Crystal record: RuPt5Al6 (C2/m)

RuPt5Al6 was built from RuAl (Pm-3m) by replacing 83.3% of the Ru by Pt in an ordered pattern.

How was it computed?
The geometry is from r2SCAN (500 eV cutoff) under symmetry constraints. Values from PBEsol and the machine-learned potential MACE-MPA-0 follow a separate relaxation.

Computing times, on virtual CPUs of a shared AMD EPYC server
Method | k-points | One run
r2SCAN | 10×10×8 | 2.9 min on 2 CPUs
PBEsol | 10×10×8 | 1.7 min on 2 CPUs
MACE-MPA-0 | n/a | under 1 s on 1 CPU
One run is the wall time to compute the 12-atom cell from scratch, at fixed geometry with those k-points, plus any analysis of its bands, orbitals and charges, which differs between methods.

The density of states is a broadened average over interpolated bands, and can be 20% or more from the value at the Fermi level itself. The k-mesh alone changes the proportions of a cell here by 2.2%, so axial ratios and single lattice constants are uncertain by about that much.

Where are the atoms?
data_RuPt5Al6
_symmetry_space_group_name_H-M 'C2/m'
_symmetry_Int_Tables_number 12
_cell_length_a 8.835
_cell_length_b 5.88
_cell_length_c 7.26
_cell_angle_alpha 90
_cell_angle_beta 115.29
_cell_angle_gamma 90
loop_
_atom_site_label
_atom_site_fract_x
_atom_site_fract_y
_atom_site_fract_z
Al1 0.25 0.25 0
Al2 0.0918 0.251 0.329
Pt1 0.3354 0 0.3435
Pt2 0 0.5 0
Pt3 0.1497 0 0.6867
Ru1 0 0 0

What does the calculation predict?
Property | r2SCAN | PBEsol | MACE-MPA-0
Formation energy (eV/atom) | −0.990 | −0.929 | −0.939
Volume per atom (Å³) | 14.21 | 14.11 | 14.37
Bulk modulus (GPa) | n/a | 194 | 188
Density of states within 0.4 eV of E_F (states/eV per atom) | 0.32 | 0.35 | n/a
Shear modulus (GPa) | n/a | 58 | 60
Debye temperature from elasticity (K) | n/a | 303 | 310

It has no band gap in r2SCAN, and the states at the Fermi level are mainly Pt d and Al p.

What is known of its stability?
At 0 K, r2SCAN finds no imaginary vibration at the zone centre.